MgCuW2O8 (P2)

This crystal was built from MgZnW2O8 (P2; itself made from ZnWO4 by substitution) by replacing Zn by Cu.

How was it computed?
VASP relaxed the cell in PBEsol, with PBE PAW potentials (O, Mg, Cu, W_sv), a 520 eV cutoff, Gaussian smearing of 0.1 eV. A copy was also relaxed with the machine-learned potential CHGNet 0.3.0.

Computing times, on virtual CPUs of a shared server
Method | k-points | One run
PBEsol (VASP) | 7×6×6 | 4.8 min on 4 CPUs
CHGNet 0.3.0 | n/a | under 1 s on 1 CPU
One run is the wall time to compute the 12-atom cell from scratch, at fixed geometry with those k-points, plus any analysis of its bands, orbitals and charges, which differs between methods.

PBEsol often misses the gap of magnetic compounds like this one. The density of states is a broadened average over interpolated bands, and can be 20% or more from the value at the Fermi level itself. The spins were started parallel, and another order may lie lower.

Where are the atoms?
The crystal is monoclinic (P2). Its primitive cell in extended XYZ format, in Å:
12
Lattice="-0.0522 0 -4.6459 0 5.6871 0 4.9156 0 0.0119" pbc="T T T"
O 3.978 0.61 -3.63
O 0.886 0.61 -1.004
O 3.345 5.072 -1.015
O 1.518 5.072 -3.619
O 1.666 2.143 -3.44
O 3.197 2.143 -1.194
O 0.753 3.554 -1.215
O 4.111 3.554 -3.419
Mg -0.026 1.905 -2.323
Cu 2.432 3.771 -2.317
W 2.458 1.013 0.006
W 0 4.676 0

What does the calculation predict?
Method | Formation energy (eV/atom) | Spin moment per atom (μB) | Volume per atom (Å³) | Density of states within 0.4 eV of E_F (states/eV per atom)
PBEsol | −2.068 | 0.08 | 10.82 | 0.22
CHGNet 0.3.0 | n/a | n/a | 11.38 | n/a

It has no band gap in PBEsol, and the states at the Fermi level are mainly Cu d and O p. Local-orbital PBE in the program CP2K disagrees on the band gap, giving 1.04 eV.

What is known of its stability?
At 0 K, CHGNet 0.3.0 finds it unstable against strain.